Relaxed structures: InAuCuSb

In InAuCuSb, every Cu atom was replaced by Pd or Ag. Each began in the structure of InAuCuSb, and the atoms and the lattice relaxed within its symmetry.

InAuCuSb (P3m1), relaxed in PBEsol (our DFT code):
{"group": "P3m1", "cell": {"a": 4.224, "c": 5.248}, "sites": [["Au", "1a", 0, 0, 0.995], ["Cu", "1a", 0, 0, 0.4959], ["In", "1c", "2/3", "1/3", 0.7304], ["Sb", "1b", "1/3", "2/3", 0.2787]]}

InAuCuSb (P3m1), relaxed in PW91 (GPAW):
{"group": "P3m1", "cell": {"a": 4.295, "c": 5.36}, "sites": [["Au", "1a", 0, 0, 0.9945], ["Cu", "1a", 0, 0, 0.4958], ["In", "1c", "2/3", "1/3", 0.7305], ["Sb", "1b", "1/3", "2/3", 0.2792]]}

InAuCuSb (P3m1), relaxed in r2SCAN (our DFT code):
{"group": "P3m1", "cell": {"a": 4.251, "c": 5.289}, "sites": [["Au", "1a", 0, 0, 0.9933], ["Cu", "1a", 0, 0, 0.4949], ["In", "1c", "2/3", "1/3", 0.7301], ["Sb", "1b", "1/3", "2/3", 0.2816]]}

InAuPdSb (P3m1), relaxed in PW91 (GPAW):
{"group": "P3m1", "cell": {"a": 4.224, "c": 5.701}, "sites": [["Au", "1a", 0, 0, 0.9966], ["In", "1c", "2/3", "1/3", 0.735], ["Pd", "1a", 0, 0, 0.4974], ["Sb", "1b", "1/3", "2/3", 0.271]]}

InAuAgSb (P3m1), relaxed in PW91 (GPAW):
{"group": "P3m1", "cell": {"a": 4.396, "c": 5.672}, "sites": [["Ag", "1a", 0, 0, 0.5018], ["Au", "1a", 0, 0, 0.9991], ["In", "1c", "2/3", "1/3", 0.7625], ["Sb", "1b", "1/3", "2/3", 0.2366]]}

InAuAgSb (P3m1), relaxed in r2SCAN (our DFT code):
{"group": "P3m1", "cell": {"a": 4.359, "c": 5.617}, "sites": [["Ag", "1a", 0, 0, 0.5023], ["Au", "1a", 0, 0, 0.9984], ["In", "1c", "2/3", "1/3", 0.7665], ["Sb", "1b", "1/3", "2/3", 0.2328]]}

InAuPdSb (P3m1), held on the lattice of InAuCuSb, relaxed in PBEsol (our DFT code):
{"group": "P3m1", "cell": {"a": 4.224, "c": 5.248}, "sites": [["Au", "1a", 0, 0, 0.9972], ["In", "1c", "2/3", "1/3", 0.7349], ["Pd", "1a", 0, 0, 0.497], ["Sb", "1b", "1/3", "2/3", 0.271]]}

InAuPdSb (P3m1), held on the lattice of InAuCuSb, relaxed in PW91 (GPAW):
{"group": "P3m1", "cell": {"a": 4.295, "c": 5.36}, "sites": [["Au", "1a", 0, 0, 0.9968], ["In", "1c", "2/3", "1/3", 0.7334], ["Pd", "1a", 0, 0, 0.4971], ["Sb", "1b", "1/3", "2/3", 0.2728]]}

InAuPdSb (P3m1), held on the lattice of InAuCuSb, relaxed in r2SCAN (our DFT code):
{"group": "P3m1", "cell": {"a": 4.251, "c": 5.289}, "sites": [["Au", "1a", 0, 0, 0.9971], ["In", "1c", "2/3", "1/3", 0.734], ["Pd", "1a", 0, 0, 0.4971], ["Sb", "1b", "1/3", "2/3", 0.2718]]}
